ZnCd3Ge2Si2O12 (P1)

This crystal was built from Zn2SnSiO6 (P21/c; itself made from MgSiO3 by substitution) by replacing Sn by Ge, then replacing 75% of the Zn by Cd in an ordered pattern.

Method
The geometry is from r2SCAN (VASP, 520 eV cutoff). Single-point runs followed with the hybrid HSE06 (VASP).

Computing times, on virtual CPUs of a shared Intel Xeon server
Method | k-points | One run
r2SCAN (VASP) | 5×4×3 | not given
r2SCAN (GPAW) | 5×4×3 | 6.8 min on 8 CPUs
mBJ (VASP) | 5×4×3 | not given
HSE06 (VASP) | 3×2×2 | not given
One run is the wall time to compute the 20-atom cell from scratch, at fixed geometry with those k-points, plus any analysis of its bands, orbitals and charges, which differs between methods.

Properties
Property | Method and value
Band gap (eV) | r2SCAN gives 2.77, HSE06 gives 3.88
Formation energy (eV/atom) | r2SCAN gives −1.878
Volume per atom (Å³) | r2SCAN gives 9.56
Harmonic-mean electron mass (m_e) | r2SCAN gives 0.260

In r2SCAN the gap is direct; the valence edge is mainly O p.

Stability
At 0 K, the machine-learned potential MACE-MPA-0 finds no imaginary vibration in a supercell of 80 atoms. Its r2SCAN energy of mixing from Zn2GeSiO6 and Cd2GeSiO6 in the P21/c structure is +16 meV/atom.

Structure
The crystal is triclinic (P1). Its primitive cell in POSCAR format:
ZnCd3Ge2Si2O12
1.0
-5.0972 0.0266 0.0025
0.0271 -5.1319 0.0022
5.0938 -0.0298 7.3042
O Si Cd Zn Ge
12 2 3 1 2
Direct
0.8391 0.216 0.0373
0.242 0.294 0.9576
0.1337 0.7064 0.445
0.7418 0.7992 0.5308
0.1632 0.7849 0.9674
0.7596 0.693 0.0549
0.8416 0.2818 0.5429
0.2519 0.2011 0.4653
0.6834 0.492 0.7574
0.6854 0.0522 0.2567
0.3165 0.9714 0.7427
0.3434 0.5096 0.2431
0.9944 0.003 0.4965
0.0055 0.4964 0.0024
0.2461 0.529 0.7496
0.2449 0.9691 0.25
0.7572 0.0287 0.75
0.7494 0.4735 0.2501
0.4982 0.4976 0.4971
0.5026 0.0011 0.0032